Monoclinic WFe2B3 from first principles

WFe2B3 was built from WFe2B3 (Amm2; itself made from FeB by substitution) by rearranging the Fe and W atoms into a pattern of space group C2/m.

How was it computed?
Structure relaxed by PBE in our DFT code. Also run on that structure: r2SCAN (our DFT code). Relaxed separately: the machine-learned potential SevenNet-l3i5.

Computing times, on virtual CPUs of a shared Intel Xeon (Granite Rapids) server
Method | k-points | One run
PBE (our DFT code) | 4×11×11 | 2 min on 6 CPUs
r2SCAN (our DFT code) | 4×11×11 | 3.4 min on 4 CPUs
SevenNet-l3i5 | n/a | 1.3 s on 1 CPU
One run is the wall time to compute the 12-atom cell from scratch, at fixed geometry with those k-points, plus any analysis of its bands, orbitals and charges, which differs between methods.

Bulk WFe2B3 (C2/m order) was computed with parallel spins. At its relaxed geometry under PBE, the lower of two antiparallel starts ends within 15 meV per magnetic atom, so the true order is left open.

Where are the atoms?
data_WFe2B3
_symmetry_space_group_name_H-M 'C2/m'
_symmetry_Int_Tables_number 12
_cell_length_a 7.952
_cell_length_b 3.053
_cell_length_c 8.911
_cell_angle_alpha 90
_cell_angle_beta 90.51
_cell_angle_gamma 90
loop_
_atom_site_label
_atom_site_fract_x
_atom_site_fract_y
_atom_site_fract_z
B1 0.5727 0 0.0773
B2 0.4395 0 0.2356
B3 0.5686 0 0.4084
Fe1 0.8596 0 0.0823
Fe2 0.1414 0 0.237
W1 0.1433 0 0.5922

What does the calculation predict?
Property | PBE | SevenNet-l3i5 | r2SCAN
Formation energy (eV/atom) | −0.299 | −0.353 | n/a
Spin moment per atom (μB) | 0.50 | n/a | 0.71
Volume per atom (Å³) | 9.01 | 8.93 | n/a
Bulk modulus (GPa) | n/a | 286 | n/a

It has no band gap in PBE, and the states at the Fermi level are mainly Fe d. LDA in the program VASP disagrees on the spin moment per atom, giving 0.27 μB.

What is known of its stability?
At 0 K, SevenNet-l3i5 finds no imaginary vibration in a supercell of 48 atoms. In PBE another ordering, of space group Amm2, lies 15 meV/atom lower.